Crystal record: Ba3Au4Cu2 (C2/m)

The starting structure is a calculated one from the Alexandria database (agm005606175).

How was it computed?
r2SCAN: meta-GGA DFT (our DFT code), gave the structure
PBEsol: plane-wave DFT (our DFT code), relaxed for itself
MACE-MPA-0: machine-learned potential, relaxed for itself

Computing times, on virtual CPUs of a shared AMD EPYC server
Method | k-points | One run
r2SCAN (our DFT code) | 8×8×4 | 3.6 min on 1 CPU
r2SCAN (VASP) | 8×8×4 | not given
PBEsol (our DFT code) | 8×8×4 | 2.3 min on 1 CPU
HSE06 (our DFT code) | 8×8×4 | 1.7 min on 12 CPUs
HISS (our DFT code) | 8×8×4 | 2.7 min on 12 CPUs
MACE-MPA-0 | n/a | under 1 s on 1 CPU
One run is the wall time to compute the 9-atom cell from scratch, at fixed geometry with those k-points, plus any analysis of its bands, orbitals and charges, which differs between methods.

The density of states is a broadened average over interpolated bands, and can be 20% or more from the value at the Fermi level itself.

Where are the atoms?
{"space_group": "C2/m (No. 12)", "abc_angstrom": [11.867, 4.643, 9.17], "angles": [90, 104.63, 90], "sites": [["Cu", "4i", 0.6102, 0, 0.2836], ["Ba", "2a", 0, 0, 0], ["Ba", "4i", 0.3354, 0, 0.333], ["Au", "4i", 0.0621, 0, 0.3808], ["Au", "4i", 0.7151, 0, 0.0688]]}

What is known of its stability?
At 0 K, PBEsol finds no imaginary vibration at the zone centre.

What does the calculation predict?
Formation energy (eV/atom): r2SCAN gives −0.596, PBEsol gives −0.490, MACE-MPA-0 gives −0.545
Volume per atom (Å³): r2SCAN gives 27.16, PBEsol gives 26.00, MACE-MPA-0 gives 28.26
Bulk modulus (GPa): PBEsol gives 53, MACE-MPA-0 gives 41
Density of states at E_F (states/eV per atom): r2SCAN gives 0.37, PBEsol gives 0.40
Shear modulus (GPa): PBEsol gives 21, MACE-MPA-0 gives 17
Debye temperature from elasticity (K): PBEsol gives 168, MACE-MPA-0 gives 153
Highest phonon at Γ (cm⁻¹): PBEsol gives 166, MACE-MPA-0 gives 137

It has no band gap in r2SCAN. It has none in HSE06 or HISS either.